Relaxed structures: CoSi

In CoSi, every Co atom was replaced by Ni or Rh. Each began in the structure of CoSi, and the atoms and the lattice relaxed within its symmetry.

CoSi (P213), relaxed in TM (VASP):
{"group": "P2_13", "cell": {"a": 4.382}, "sites": [["Co", "4a", 0.1036, 0.1036, 0.1036], ["Si", "4a", 0.0939, 0.5939, 0.9061]]}

NiSi (P213), relaxed in TM (VASP):
{"group": "P2_13", "cell": {"a": 4.458}, "sites": [["Ni", "4a", 0.1015, 0.1015, 0.1015], ["Si", "4a", 0.0968, 0.5968, 0.9032]]}

RhSi (P213), relaxed in r2SCAN (VASP):
{"group": "P2_13", "cell": {"a": 4.686}, "sites": [["Rh", "4a", 0.0971, 0.0971, 0.0971], ["Si", "4a", 0.0921, 0.5921, 0.9079]]}

RhSi (P213), relaxed in PBEsol (VASP):
{"group": "P2_13", "cell": {"a": 4.673}, "sites": [["Rh", "4a", 0.0974, 0.0974, 0.0974], ["Si", "4a", 0.0922, 0.5922, 0.9078]]}

RhSi (P213), relaxed in LDA (ABINIT):
{"group": "P2_13", "cell": {"a": 4.645}, "sites": [["Rh", "4a", 0.0969, 0.0969, 0.0969], ["Si", "4a", 0.092, 0.592, 0.908]]}

RhSi (P213), relaxed in TM (VASP):
{"group": "P2_13", "cell": {"a": 4.678}, "sites": [["Rh", "4a", 0.0976, 0.0976, 0.0976], ["Si", "4a", 0.0929, 0.5929, 0.9071]]}

RhSi (P213), held on the lattice of CoSi, relaxed in r2SCAN (VASP):
{"group": "P2_13", "cell": {"a": 4.383}, "sites": [["Rh", "4a", 0.095, 0.095, 0.095], ["Si", "4a", 0.0949, 0.5949, 0.9051]]}

RhSi (P213), held on the lattice of CoSi, relaxed in PBEsol (VASP):
{"group": "P2_13", "cell": {"a": 4.386}, "sites": [["Rh", "4a", 0.0952, 0.0952, 0.0952], ["Si", "4a", 0.0947, 0.5947, 0.9053]]}

RhSi (P213), held on the lattice of CoSi, relaxed in LDA (ABINIT):
{"group": "P2_13", "cell": {"a": 4.347}, "sites": [["Rh", "4a", 0.0949, 0.0949, 0.0949], ["Si", "4a", 0.0947, 0.5947, 0.9053]]}

RhSi (P213), held on the lattice of CoSi, relaxed in TM (VASP):
{"group": "P2_13", "cell": {"a": 4.382}, "sites": [["Rh", "4a", 0.0953, 0.0953, 0.0953], ["Si", "4a", 0.0951, 0.5951, 0.9049]]}
